Crystal record: Cs2Rb2NaLi3S4 (Fmm2)

This crystal was built from CsRbNa2S2 (P4mm) by replacing 75% of the Na by K in an ordered pattern, then replacing K by Li.

r2SCAN: meta-GGA DFT (our DFT code), gave the structure
HSE06: hybrid DFT (our DFT code), at the r2SCAN geometry
PBEsol: plane-wave DFT (our DFT code), relaxed for itself
PET-OMat-S: machine-learned potential, relaxed for itself

Computing times, on virtual CPUs of a shared AMD EPYC server
Method | k-points | One run
r2SCAN (our DFT code) | 4×4×4 | 60 s on 1 CPU
PBEsol (our DFT code) | 4×4×4 | 37 s on 1 CPU
r2SCAN+D3(BJ)-ATM (our DFT code) | 4×4×4 | 31 s on 1 CPU
MVS (VASP) | 4×4×4 | not given
HSE06 (our DFT code) | 2×2×2 | 37 s on 1 CPU
HSEsol (VASP) | 2×2×2 | not given
PET-OMat-S | n/a | under 1 s on 1 CPU
One run is the wall time to compute the 12-atom cell from scratch, at fixed geometry with those k-points, plus any analysis of its bands, orbitals and charges, which differs between methods.

The formation energy's elemental references include the S8 molecule.

The crystal is orthorhombic, Fmm2 (No. 42), with a = 9.055 Å, b = 9.087 Å, c = 15.203 Å. Its sites are Li 8b (1/4, 1/4, 0.0716), 4a (0, 0, 0.0713); Na 4a (0, 0, 0.5713); S 8d (0.260, 0, 0.4825), 8c (0, 0.239, 0.1568); Rb 8c (0, 0.251, 0.4067); Cs 8d (0.252, 0, 0.2473).

Property | r2SCAN | HSE06 | PBEsol | PET-OMat-S
Band gap (eV) | 3.25 | 3.65 | 2.71 | n/a
Formation energy (eV/atom) | −1.359 | n/a | −1.188 | −1.147
Volume per atom (Å³) | 26.06 | n/a | 25.16 | 26.80
Mean static permittivity | 9.0 | n/a | 9.6 | n/a
Bulk modulus (GPa) | n/a | n/a | 24 | 20
Harmonic-mean electron mass (m_e) | 0.339 | n/a | 0.304 | n/a
Harmonic-mean hole mass (m_e) | 1.25 | n/a | 1.14 | n/a
Long-wavelength refractive index | 1.90 | n/a | 2.01 | n/a
Shear modulus (GPa) | n/a | n/a | 14 | 12

In r2SCAN the gap is indirect; the valence edge is mainly S p; the conduction edge is mainly Rb s, Cs s and S s.

At 0 K, r2SCAN finds no imaginary vibration at the zone centre.